Computed properties of In2Ga3Sb3N8 (Pm)

In2Ga3Sb3N8 was modelled from In2Ga3Al3N8 (Pm; itself made from InGa3N4 by substitution) by replacing Al by Sb.

How was it computed?
r2SCAN: meta-GGA DFT (VASP), gave the structure
PBEsol: plane-wave DFT (VASP), relaxed for itself
PET-OMAD-S: machine-learned potential, relaxed for itself

Computing times, on virtual CPUs of a shared Intel Xeon server
Method | k-points | One run
r2SCAN (VASP) | 5×8×3 | 4.5 min on 4 CPUs
PBEsol (VASP) | 5×8×3 | 4.9 min on 2 CPUs
rSCAN (VASP) | 5×8×3 | 3.7 min on 8 CPUs
PET-OMAD-S | n/a | under 1 s on 1 CPU
One run is the wall time to compute the 16-atom cell from scratch, at fixed geometry with those k-points, plus any analysis of its bands, orbitals and charges, which differs between methods.

An atom moved by 1.1 Å as the cell relaxed, so its bonds may not be those that it was built with. The cell's proportions changed by 25% as it relaxed.

What does the calculation predict?
Property | r2SCAN | PBEsol | PET-OMAD-S
Band gap (eV) | 0.23 | 0.00 | n/a
Formation energy (eV/atom) | 0.059 | 0.078 | 0.092
Volume per atom (Å³) | 15.02 | 14.83 | 14.85
Bulk modulus (GPa) | n/a | n/a | 100

What is known of its stability?
At 0 K, PET-OMAD-S finds no imaginary vibration in a supercell of 32 atoms. In r2SCAN it is unstable against its elements.

Where are the atoms?
The crystal is monoclinic (Pm). Its primitive cell in extended XYZ format, in Å:
16
Lattice="6.9274 0 0.0837 0 3.3286 0 0.1514 0 10.426" pbc="T T T"
N 1.082 1.664 0.6
N 1.345 1.664 5.623
N 6.902 0 3.266
N 0.705 0 8.119
N 4.744 0 0.786
N 3.596 0 6.064
N 4.293 1.664 3.48
N 3.326 1.664 8.536
Sb 1.202 1.664 2.654
Sb 6.956 0 5.557
Sb 4.451 0 7.846
Ga 1.543 1.664 7.713
Ga 4.907 0 2.794
Ga 3.404 1.664 5.147
In 6.983 0 10.254
In 3.424 1.664 0.285